Relaxed structures: La2BiO2

In La2BiO2, one Bi atom in 5 was replaced by Ca, Rh or Lu. All runs used one cell of 25 atoms, in which the atoms and the lattice relaxed.

Ca substituting for Bi in La2BiO2 (I4/mmm), 1 in 5, relaxed in r2SCAN:
{"group": "I4/m", "cell": {"a": 9.287, "c": 14.118}, "sites": [["Bi", "8h", 0.1623, 0.6763, 0.5], ["Ca", "2a", 0, 0, 0], ["La", "4e", 0, 0, 0.3364], ["La", "16i", 0.1047, 0.6933, 0.1669], ["O", "4d", 0, 0.5, 0.25], ["O", "16i", 0.0956, 0.1956, 0.2487]]}

Ca substituting for Bi in La2BiO2 (I4/mmm), 1 in 5, relaxed in PBEsol:
{"group": "I4/m", "cell": {"a": 9.167, "c": 13.865}, "sites": [["Bi", "8h", 0.1499, 0.6815, 0.5], ["Ca", "2a", 0, 0, 0], ["La", "4e", 0, 0, 0.3365], ["La", "16i", 0.1057, 0.6924, 0.1654], ["O", "4d", 0, 0.5, 0.25], ["O", "16i", 0.0958, 0.1963, 0.2467]]}

Rh substituting for Bi in La2BiO2 (I4/mmm), 1 in 5, relaxed in r2SCAN:
25
Lattice="8.2208 -4.0934 0 -4.0861 -8.1383 0 -2.0674 6.1159 -7.1054" pbc="T T T"
Bi -2.436 -2.191 -7.091
Bi 2.077 -2.008 -7.091
Bi 2.062 2.217 -7.091
Bi -2.115 2.368 -7.091
Rh -1.039 4.977 -7.091
La -0.08 -4.006 -4.758
La 4.092 -4.05 -4.76
La 4.056 0.036 -4.762
La -0.044 0.068 -4.767
La -4.149 -4.043 -4.693
O 2.017 -4.095 -3.646
O -0.076 -1.972 -3.595
O 4.094 -2.007 -3.593
O 1.995 0.06 -3.589
O 1.991 -8.088 -3.482
O -0.023 -6.056 -3.548
O 4.063 -6.056 -3.488
O -2.059 -4.029 -3.485
O -2.09 0.06 -3.529
O -0.051 2.021 -3.432
La 2.005 -2.021 -2.385
La -2.062 -6.072 -2.317
La 2.024 -6.048 -2.31
La -2.097 -1.987 -2.316
La 6.074 -1.983 -2.319

Rh substituting for Bi in La2BiO2 (I4/mmm), 1 in 5, relaxed in PBEsol:
25
Lattice="8.1149 -4.0497 0 -4.0305 -8.0455 0 -2.0422 6.0476 -7.0205" pbc="T T T"
Bi -2.362 -2.169 -7.007
Bi 2.062 -1.935 -7.007
Bi 1.972 2.175 -7.007
Bi -2.081 2.307 -7.007
Rh -1.045 4.935 -7.007
La -0.08 -3.964 -4.715
La 4.042 -4.014 -4.719
La 4.013 0.036 -4.716
La -0.047 0.071 -4.719
La -4.093 -3.995 -4.642
O 1.99 -4.045 -3.61
O -0.073 -1.953 -3.559
O 4.043 -1.988 -3.555
O -0.023 -5.988 -3.509
O -2.066 0.06 -3.484
O 1.974 0.06 -3.549
O 1.969 -8.001 -3.434
O 4.016 -5.988 -3.444
O -2.03 -3.986 -3.437
O -0.052 2.002 -3.383
La 1.979 -1.997 -2.351
La -2.031 -6.012 -2.274
La 1.995 -5.977 -2.273
La -2.06 -1.962 -2.277
La 5.993 -1.966 -2.278

Lu substituting for Bi in La2BiO2 (I4/mmm), 1 in 5, relaxed in r2SCAN:
{"group": "I4/m", "cell": {"a": 9.259, "c": 14.475}, "sites": [["Bi", "8h", 0.169, 0.3193, 0], ["La", "4e", 0, 0, 0.3389], ["La", "16i", 0.0991, 0.7003, 0.1698], ["Lu", "2a", 0, 0, 0], ["O", "4d", 0, 0.5, 0.25], ["O", "16i", 0.0979, 0.1962, 0.256]]}

Lu substituting for Bi in La2BiO2 (I4/mmm), 1 in 5, relaxed in PBEsol:
{"group": "I4/m", "cell": {"a": 9.124, "c": 14.259}, "sites": [["Bi", "8h", 0.1683, 0.6724, 0.5], ["La", "4e", 0, 0, 0.3393], ["La", "16i", 0.0997, 0.6998, 0.1683], ["Lu", "2a", 0, 0, 0], ["O", "4d", 0, 0.5, 0.25], ["O", "16i", 0.0981, 0.1968, 0.2546]]}
